Relaxed structures: FeCo2Ge

In FeCo2Ge, one Co atom in 16 was replaced by Ti or Cr. All runs used one cell of 32 atoms, in which the atoms and the lattice relaxed.

Ti substituting for Co in FeCo2Ge (Fm-3m), 1 in 16, spin-polarized, relaxed in r2SCAN (doubtful):
{"group": "F-43m", "cell": {"a": 11.45}, "sites": [["Co", "4b", 0, 0, 0.5], ["Co", "4c", 0.25, 0.25, 0.25], ["Co", "4d", 0.25, 0.25, 0.75], ["Co", "24f", 0, 0, 0.2513], ["Co", "24g", 0.0007, 0.25, 0.25], ["Fe", "16e", 0.1241, 0.1241, 0.6241], ["Fe", "16e", 0.1263, 0.1263, 0.1263], ["Ge", "16e", 0.1252, 0.1252, 0.3748], ["Ge", "16e", 0.1293, 0.1293, 0.8707], ["Ti", "4a", 0, 0, 0]]}

Ti substituting for Co in FeCo2Ge (Fm-3m), 1 in 16, spin-polarized, relaxed in PBEsol (doubtful):
{"group": "F-43m", "cell": {"a": 11.348}, "sites": [["Co", "4b", 0, 0, 0.5], ["Co", "4c", 0.25, 0.25, 0.25], ["Co", "4d", 0.25, 0.25, 0.75], ["Co", "24f", 0, 0, 0.2504], ["Co", "24g", 0.0014, 0.25, 0.25], ["Fe", "16e", 0.124, 0.124, 0.624], ["Fe", "16e", 0.1256, 0.1256, 0.1256], ["Ge", "16e", 0.125, 0.125, 0.375], ["Ge", "16e", 0.1297, 0.1297, 0.8703], ["Ti", "4a", 0, 0, 0]]}

Cr substituting for Co in FeCo2Ge (Fm-3m), 1 in 16, spin-polarized, relaxed in r2SCAN (doubtful):
{"group": "F-43m", "cell": {"a": 11.423}, "sites": [["Co", "4b", 0, 0, 0.5], ["Co", "4c", 0.25, 0.25, 0.25], ["Co", "4d", 0.25, 0.25, 0.75], ["Co", "24f", 0, 0, 0.2508], ["Co", "24g", 0.0002, 0.25, 0.25], ["Cr", "4a", 0, 0, 0], ["Fe", "16e", 0.1251, 0.1251, 0.6251], ["Fe", "16e", 0.126, 0.126, 0.126], ["Ge", "16e", 0.1251, 0.1251, 0.3749], ["Ge", "16e", 0.1252, 0.1252, 0.8748]]}

Cr substituting for Co in FeCo2Ge (Fm-3m), 1 in 16, spin-polarized, relaxed in PBEsol:
{"group": "F-43m", "cell": {"a": 11.311}, "sites": [["Co", "4b", 0, 0, 0.5], ["Co", "4c", 0.25, 0.25, 0.25], ["Co", "4d", 0.25, 0.25, 0.75], ["Co", "24f", 0, 0, 0.2508], ["Co", "24g", 0.0004, 0.25, 0.25], ["Cr", "4a", 0, 0, 0], ["Fe", "16e", 0.1247, 0.1247, 0.1247], ["Fe", "16e", 0.1249, 0.1249, 0.6249], ["Ge", "16e", 0.1252, 0.1252, 0.3748], ["Ge", "16e", 0.1254, 0.1254, 0.8746]]}
